Computed properties of LaNi3B4O12 (R32)

LaNi3B4O12 was modelled from LaFe3B4O12 (R32) by replacing Fe by Ni.

PBEsol: plane-wave DFT (VASP), gave the structure
SevenNet-0: machine-learned potential, relaxed for itself

Computing times, on virtual CPUs of a shared Intel Xeon server
Method | k-points | One run
PBEsol (VASP) | 6×6×6 | 2.2 min on 16 CPUs
revTPSS (VASP) | 6×6×6 | 14 min on 16 CPUs
HSEsol (VASP) | 3×3×3 | 35 min on 16 CPUs
SevenNet-0 | n/a | under 1 s on 1 CPU
One run is the wall time to compute the 20-atom cell from scratch, at fixed geometry with those k-points, plus any analysis of its bands, orbitals and charges, which differs between methods.

PBEsol often misses the gap of magnetic compounds like this one. The density of states is a broadened average over interpolated bands, and can be 20% or more from the value at the Fermi level itself. The spins were started parallel, and another order may lie lower.

Trigonal, R32 (No. 155, hexagonal axes), with a = 9.422 Å, c = 7.452 Å
B 9e (0, 0.5610, 1/2), 3b (0, 0, 1/2)
O 18f (0.1853, 0.2173, 0.193), 9e (0, 0.1476, 1/2), 9e (0, 0.4116, 1/2)
Ni 9d (0, 0.4430, 0)
La 3a (0, 0, 0)

Property | PBEsol | SevenNet-0
Formation energy (eV/atom) | −1.941 | n/a
Spin moment per atom (μB) | 0.15 | n/a
Volume per atom (Å³) | 9.55 | 10.54
Bulk modulus (GPa) | n/a | 94
Density of states within 0.4 eV of E_F (states/eV per atom) | 0.29 | n/a

It has no band gap in PBEsol, and the states at the Fermi level are mainly Ni d and O p.

At 0 K, SevenNet-0 finds no imaginary vibration at the zone centre.